Relaxed structures: Y2CoAg

In Y2CoAg, one Co atom in 8 was replaced by Al or Ni. All runs used one cell of 32 atoms, in which the atoms and the lattice relaxed.

Y2CoAg (P4/mmm), spin-polarized, relaxed in PBEsol:
{"group": "P4/mmm", "cell": {"a": 3.355, "c": 7.272}, "sites": [["Ag", "1d", 0.5, 0.5, 0.5], ["Co", "1c", 0.5, 0.5, 0], ["Y", "2g", 0, 0, 0.2232]]}

Al substituting for Co in Y2CoAg (P4/mmm), 1 in 8, spin-polarized, relaxed in PBEsol:
{"group": "I4/mmm", "cell": {"a": 9.585, "c": 14.461}, "sites": [["Ag", "4d", 0, 0.5, 0.25], ["Ag", "4e", 0, 0, 0.2419], ["Ag", "8f", 0.25, 0.25, 0.25], ["Al", "2a", 0, 0, 0], ["Co", "2b", 0, 0, 0.5], ["Co", "4c", 0, 0.5, 0], ["Co", "8h", 0.2455, 0.2455, 0], ["Y", "16n", 0, 0.2464, 0.3884], ["Y", "16n", 0, 0.2594, 0.1151]]}

Al substituting for Co in Y2CoAg (P4/mmm), 1 in 8, spin-polarized, relaxed in HSE06 (doubtful):
{"group": "I4/mmm", "cell": {"a": 10.073, "c": 14.308}, "sites": [["Ag", "4d", 0, 0.5, 0.25], ["Ag", "4e", 0, 0, 0.2474], ["Ag", "8f", 0.25, 0.25, 0.25], ["Al", "2a", 0, 0, 0], ["Co", "2b", 0, 0, 0.5], ["Co", "4c", 0, 0.5, 0], ["Co", "8h", 0.2477, 0.2477, 0], ["Y", "16n", 0, 0.2485, 0.3842], ["Y", "16n", 0, 0.2558, 0.1188]]}

Ni substituting for Co in Y2CoAg (P4/mmm), 1 in 8, spin-polarized, relaxed in PBEsol:
{"group": "I4/mmm", "cell": {"a": 9.513, "c": 14.471}, "sites": [["Ag", "4d", 0, 0.5, 0.25], ["Ag", "4e", 0, 0, 0.2492], ["Ag", "8f", 0.25, 0.25, 0.25], ["Co", "2b", 0, 0, 0.5], ["Co", "4c", 0, 0.5, 0], ["Co", "8h", 0.2492, 0.2492, 0.5], ["Ni", "2a", 0, 0, 0], ["Y", "16n", 0, 0.2491, 0.3884], ["Y", "16n", 0, 0.2513, 0.1119]]}

Ni substituting for Co in Y2CoAg (P4/mmm), 1 in 8, spin-polarized, relaxed in HSE06 (doubtful):
{"group": "I4/mmm", "cell": {"a": 9.992, "c": 14.376}, "sites": [["Ag", "4d", 0, 0.5, 0.25], ["Ag", "4e", 0, 0, 0.2541], ["Ag", "8f", 0.25, 0.25, 0.25], ["Co", "2b", 0, 0, 0.5], ["Co", "4c", 0, 0.5, 0], ["Co", "8h", 0.2493, 0.2493, 0], ["Ni", "2a", 0, 0, 0], ["Y", "16n", 0, 0.2494, 0.1157], ["Y", "16n", 0, 0.2497, 0.3845]]}
